Crystal record: Sn2PbSTe2 (P-3m1)

This crystal was built from Sn2GeSTe2 (P-3m1; itself made from Sn2GeTe3 by substitution) by replacing Ge by Pb.

VASP relaxed the cell in r2SCAN, with PBE PAW potentials (S, Sn_d, Te, Pb_d), a 500 eV cutoff, Gaussian smearing of 0.1 eV. That geometry also served for the hybrid HSE06 (VASP). A copy was also relaxed with PBEsol (VASP) and the machine-learned potential PET-OMat-S.

Computing times, on virtual CPUs of a shared AMD EPYC server
Method | k-points | One run
r2SCAN (VASP) | 10×10×4 | not given
r2SCAN (GPAW) | 10×10×4 | 5.6 min on 4 CPUs
PBEsol (VASP) | 10×10×4 | not given
LAK (VASP) | 10×10×4 | not given
PBE0 (VASP) | 6×6×2 | not given
HSE06 (VASP) | 10×10×4 | not given
PET-OMat-S | n/a | under 1 s on 1 CPU
One run is the wall time to compute the 6-atom cell from scratch, at fixed geometry with those k-points, plus any analysis of its bands, orbitals and charges, which differs between methods. HSE06 (VASP) takes its exact exchange from every second k-point along each axis.

Spin-orbit coupling is left out of the properties listed below, though the crystal holds Pb and Te. The formation energy's elemental references include the S8 molecule. A review of the runs doubts the band gap from PBEsol (VASP), as the k-points may have missed a band edge, or a crossing of bands.

The crystal is trigonal (P-3m1). Its primitive cell in fractional coordinates:
a, b, c = 4.411, 4.411, 10.771 Å; α, β, γ = 90°, 90°, 120°
S 0 0 0
Pb 0 0 0.5
Sn 0.3333 0.6667 0.86
Sn 0.6667 0.3333 0.14
Te 0.3333 0.6667 0.3142
Te 0.6667 0.3333 0.6858

Sn has 3 S at 2.96 and 3 Te at 3.16 Å.

Property | Method and value
Band gap (eV) | r2SCAN gives 0.25, HSE06 gives 0.38, PBEsol gives 0.02
Formation energy (eV/atom) | r2SCAN gives −0.365, PBEsol gives −0.354, PET-OMat-S gives −0.357
Volume per atom (Å³) | r2SCAN gives 30.26, PBEsol gives 29.04, PET-OMat-S gives 30.76
Bulk modulus (GPa) | PET-OMat-S gives 43

The r2SCAN gap is so narrow that the bands may be crossed or inverted. PBE0 typically makes a semiconductor's gap 0.5 eV too wide. The hybrid PBE0 in the program VASP disagrees on the band gap, giving 0.87 eV.

At 0 K, PET-OMat-S finds it unstable, with imaginary vibration at the zone centre (down to 39i cm⁻¹).